Relaxed structures: TiAl

In TiAl, every Ti atom was replaced by Nb, Ag or Sb. Each began in the structure of TiAl, and the atoms and the lattice relaxed within its symmetry.

TiAl (I41/amd), relaxed in PBEsol (VASP):
{"group": "I4_1/amd", "origin": 2, "cell": {"a": 3.822, "c": 8.736}, "sites": [["Al", "4b", 0, 0.25, 0.375], ["Ti", "4a", 0, 0.25, 0.875]]}

TiAl (I41/amd), relaxed in LDA (GPAW):
{"group": "I4_1/amd", "origin": 2, "cell": {"a": 3.787, "c": 8.638}, "sites": [["Al", "4b", 0, 0.25, 0.375], ["Ti", "4a", 0, 0.25, 0.875]]}

TiAl (I41/amd), relaxed in rev-vdW-DF2 (CP2K):
{"group": "I4_1/amd", "origin": 2, "cell": {"a": 3.846, "c": 8.814}, "sites": [["Al", "4b", 0, 0.25, 0.375], ["Ti", "4a", 0, 0.25, 0.875]]}

NbAl (I41/amd), relaxed in PBEsol (VASP):
{"group": "I4_1/amd", "origin": 2, "cell": {"a": 3.907, "c": 8.637}, "sites": [["Al", "4b", 0, 0.25, 0.375], ["Nb", "4a", 0, 0.25, 0.875]]}

NbAl (I41/amd), relaxed in LDA (GPAW):
{"group": "I4_1/amd", "origin": 2, "cell": {"a": 3.878, "c": 8.573}, "sites": [["Al", "4b", 0, 0.25, 0.375], ["Nb", "4a", 0, 0.25, 0.875]]}

NbAl (I41/amd), relaxed in rev-vdW-DF2 (CP2K):
{"group": "I4_1/amd", "origin": 2, "cell": {"a": 3.94, "c": 8.745}, "sites": [["Al", "4b", 0, 0.25, 0.375], ["Nb", "4a", 0, 0.25, 0.875]]}

AgAl (I41/amd), relaxed in PBEsol (VASP):
{"group": "I4_1/amd", "origin": 2, "cell": {"a": 3.981, "c": 8.201}, "sites": [["Ag", "4a", 0, 0.25, 0.875], ["Al", "4b", 0, 0.25, 0.375]]}

AgAl (I41/amd), relaxed in LDA (GPAW):
{"group": "I4_1/amd", "origin": 2, "cell": {"a": 3.939, "c": 8.128}, "sites": [["Ag", "4a", 0, 0.25, 0.875], ["Al", "4b", 0, 0.25, 0.375]]}

AgAl (I41/amd), relaxed in rev-vdW-DF2 (CP2K):
{"group": "I4_1/amd", "origin": 2, "cell": {"a": 4.049, "c": 8.295}, "sites": [["Ag", "4a", 0, 0.25, 0.875], ["Al", "4b", 0, 0.25, 0.375]]}

SbAl (I41/amd), unstable to distortion according to a learned potential, relaxed in PBEsol (VASP):
{"group": "I4_1/amd", "origin": 2, "cell": {"a": 4.068, "c": 10.795}, "sites": [["Al", "4b", 0, 0.25, 0.375], ["Sb", "4a", 0, 0.25, 0.875]]}

SbAl (I41/amd), unstable to distortion according to a learned potential, relaxed in LDA (GPAW):
{"group": "I4_1/amd", "origin": 2, "cell": {"a": 4.014, "c": 10.898}, "sites": [["Al", "4b", 0, 0.25, 0.375], ["Sb", "4a", 0, 0.25, 0.875]]}

SbAl (I41/amd), unstable to distortion according to a learned potential, relaxed in rev-vdW-DF2 (CP2K):
{"group": "I4_1/amd", "origin": 2, "cell": {"a": 4.096, "c": 11.659}, "sites": [["Al", "4b", 0, 0.25, 0.375], ["Sb", "4a", 0, 0.25, 0.875]]}
